Orthorhombic Ge2Sn3 from first principles

This crystal was built from Ge2Si3 (Imma; itself made from Si by substitution) by replacing Si by Sn.

How was it computed?
We optimised the atoms and lattice with plane-wave r2SCAN in VASP, keeping the symmetry. For comparison we relaxed it with PBEsol (VASP).

Computing times, on virtual CPUs of a shared Intel Xeon server
Method | k-points | One run
r2SCAN (VASP) | 7×7×7 | 3.3 min on 12 CPUs
PBEsol (VASP) | 7×7×7 | 2.9 min on 8 CPUs
mTASK (VASP) | 7×7×7 | 23 min on 8 CPUs
One run is the wall time to compute the 10-atom cell from scratch, at fixed geometry with those k-points, plus any analysis of its bands, orbitals and charges, which differs between methods.

The thermal expansion is from quasi-harmonic theory to first order, for the perfect crystal. Against 74 measured crystals, r2SCAN's mean coefficient was typically 10% off, and one time in ten 30% or more. PBEsol's was no worse, at 9% and 21%. The phonons were computed in supercells, with k-meshes of their own and a smearing of 0.3 eV. The learned potential's expansion is only a rough guide: typically 10% off PBEsol's, and at times a third or more. A metal's electrons add a small part, which the learned potential leaves out. The heat capacity is that of harmonic phonons and any free electrons at the static lattice, with the work of expansion. Against 65 measured crystals, the heat capacity in r2SCAN or PBEsol was typically 1.5% off, and one time in ten 5% or more.

What does the calculation predict?
Formation energy (eV/atom): r2SCAN gives 0.059, PBEsol gives 0.051
Volume per atom (Å³): r2SCAN gives 30.12, PBEsol gives 29.85
Mean linear thermal expansion coefficient at 300 K (10⁻⁶/K): r2SCAN gives 5.48
Heat capacity at constant pressure at 300 K (J/(K·mol of atoms)): r2SCAN gives 23.9

It has no band gap in r2SCAN, and the states at the Fermi level are mainly Sn p and Ge p.

What is known of its stability?
At 0 K, r2SCAN finds no imaginary vibration at the zone centre. In r2SCAN it is unstable against its elements.

Where are the atoms?
data_Ge2Sn3
_symmetry_space_group_name_H-M 'Imma'
_symmetry_Int_Tables_number 74
_cell_length_a 4.395
_cell_length_b 4.395
_cell_length_c 31.191
_cell_angle_alpha 90
_cell_angle_beta 90
_cell_angle_gamma 90
loop_
_atom_site_label
_atom_site_fract_x
_atom_site_fract_y
_atom_site_fract_z
Sn1 0 0.25 0.1248
Sn2 0 0.25 0.3197
Sn3 0 0.25 0.5278
Ge1 0 0.75 0.0763
Ge2 0 0.25 0.7288